Relaxed structures: Hf2ZrTiO8

One point defect at a time was put into Hf2ZrTiO8: O vacancy (site 8 of 8); Hf vacancy (site 1 of 2); Cu interstitial. The perfect cell has 24 atoms. Its lattice was held, and the atoms relaxed.

Hf2ZrTiO8 (Pmm2), relaxed in PBE (VASP):
{"group": "Pmm2", "cell": {"a": 3.965, "b": 3.966, "c": 10.413}, "sites": [["Hf", "1a", 0, 0, 0.2405], ["Hf", "1b", 0, 0.5, 0.4981], ["O", "1a", 0, 0, 0.036], ["O", "1a", 0, 0, 0.4472], ["O", "1b", 0, 0.5, 0.2921], ["O", "1b", 0, 0.5, 0.7044], ["O", "1c", 0.5, 0, 0.1916], ["O", "1c", 0.5, 0, 0.812], ["O", "1d", 0.5, 0.5, 0.5492], ["O", "1d", 0.5, 0.5, 0.9674], ["Ti", "1c", 0.5, 0, 0.0019], ["Zr", "1d", 0.5, 0.5, 0.7596]]}

A neutral O vacancy (site 8 of 8) in Hf2ZrTiO8 (Pmm2), 24-atom cell, spin-polarized, relaxed in PBE (VASP):
23
Lattice="-3.9662 3.9655 0 3.9662 3.9655 0 0 -3.9655 -10.4133" pbc="T T T"
O -1.983 0.049 -10.058
O 1.983 -0.049 -10.058
O 0 0 -8.429
O 0 3.965 -8.429
Zr -1.983 -0.007 -7.918
Zr 1.983 0.007 -7.918
O 1.983 1.983 -7.322
O -1.983 0.036 -5.75
O 1.983 -0.036 -5.75
Hf -1.983 1.983 -5.171
Hf 1.983 1.983 -5.21
O 0.008 1.983 -4.664
O -0.008 5.948 -4.664
O -1.983 1.983 -3.041
O 1.983 1.983 -3.049
Hf 0.004 1.983 -2.499
Hf -0.004 5.948 -2.499
O 0 0 -1.998
O 0 3.965 -1.998
O -0.029 1.983 -0.377
O 0.029 5.948 -0.377
Ti 0 0 -0.018
Ti 0 3.965 -0.018

A neutral Hf vacancy (site 1 of 2) in Hf2ZrTiO8 (Pmm2), 24-atom cell, spin-polarized, relaxed in PBE (VASP):
23
Lattice="-3.9662 3.9655 0 3.9662 3.9655 0 0 -3.9655 -10.4133" pbc="T T T"
O -1.983 -0.008 -10.154
O 1.983 0.008 -10.154
O 0 0 -8.497
O 0 3.965 -8.497
Zr 1.983 -0.08 -7.933
Zr -1.983 0.08 -7.933
O -1.983 1.983 -7.622
O 1.983 1.983 -7.247
O -1.983 -0.144 -5.874
O 1.983 0.144 -5.874
Hf 1.983 1.983 -5.01
O 0.017 1.983 -4.559
O -0.017 5.948 -4.559
O 1.983 1.983 -2.944
O -1.983 1.983 -2.792
Hf -0.047 1.983 -2.53
Hf 0.047 5.948 -2.53
O 0 0 -1.98
O 0 3.965 -1.98
O -0.005 1.983 -0.308
O 0.005 5.948 -0.308
Ti 0 0 -0.038
Ti 0 3.965 -0.038

A neutral Cu interstitial in Hf2ZrTiO8 (Pmm2), 24-atom cell, relaxed in PBE (VASP):
25
Lattice="-3.9662 3.9655 0 3.9662 3.9655 0 0 -3.9655 -10.4133" pbc="T T T"
O -1.985 -0.026 -10.089
O 1.985 -0.026 -10.089
O 0 -0.024 -8.465
O 0 3.941 -8.456
Zr -1.989 -0.025 -8.035
Zr 1.989 -0.025 -8.035
O -1.983 1.958 -7.339
O 1.983 1.958 -7.339
O -1.928 -0.025 -5.697
O 1.928 -0.025 -5.697
Cu 0 -0.024 -5.574
Hf -1.983 1.958 -5.199
Hf 1.983 1.958 -5.199
O 0 2.049 -4.715
O 0 5.831 -4.715
O -1.983 1.957 -3.09
O 1.983 1.957 -3.09
Hf 0 1.965 -2.473
Hf 0 5.915 -2.473
O 0 -0.026 -2.09
O 0 3.94 -2.065
O 0 1.955 -0.431
O 0 5.924 -0.431
Ti 0 -0.026 -0.068
Ti 0 3.94 -0.061
